Tetragonal K4Mg4Sb3As from first principles

K4Mg4Sb3As was modelled from KMgBi (P4/nmm) by replacing Bi by As, then replacing 75% of the As by Sb in an ordered pattern.

VASP relaxed the cell in PBEsol, with PBE PAW potentials (Mg, K_sv, As, Sb), a 450 eV cutoff, Gaussian smearing of 0.02 eV. That geometry also served for the hybrid HSE06 (VASP).

Computing times, on virtual CPUs of a shared Intel Xeon server
Method | k-points | One run
PBEsol (VASP) | 4×4×4 | 2.6 min on 1 CPU
HSE06 (VASP) | 2×2×2 | 4.7 min on 1 CPU
One run is the wall time to compute the 12-atom cell from scratch, at fixed geometry with those k-points, plus any analysis of its bands, orbitals and charges, which differs between methods.

The crystal is tetragonal (I4mm). Its primitive cell in POSCAR format:
K4Mg4Sb3As
1.0
-4.722 4.722 0
-4.722 -4.722 0
4.722 0 8.1184
Mg K Sb As
4 4 3 1
Direct
0.9962 0.9962 0.0046
0.5084 0.5084 0.0046
0.9962 0.5084 0.0046
0.5084 0.9962 0.0046
0.4253 0.9253 0.3505
0.9253 0.4253 0.3505
0.0712 0.0712 0.6425
0.5748 0.5748 0.6495
0.6487 0.1487 0.7974
0.1487 0.6487 0.7974
0.3538 0.3538 0.2076
0.843 0.843 0.186

Band gap (eV): PBEsol gives 1.20, HSE06 gives 1.96
Formation energy (eV/atom): PBEsol gives −0.606
Volume per atom (Å³): PBEsol gives 30.17
Bulk modulus (GPa): PBEsol gives 25
Harmonic-mean electron mass (m_e): PBEsol gives 0.151
Shear modulus (GPa): PBEsol gives 16
Debye temperature from elasticity (K): PBEsol gives 238

In PBEsol the gap is nearly direct in this ordered cell; the valence edge is mainly Sb p.

At 0 K, PBEsol finds no imaginary vibration at the zone centre. Its PBEsol energy of mixing from KMgAs and KMgSb in the P4/nmm structure is +7 meV/atom.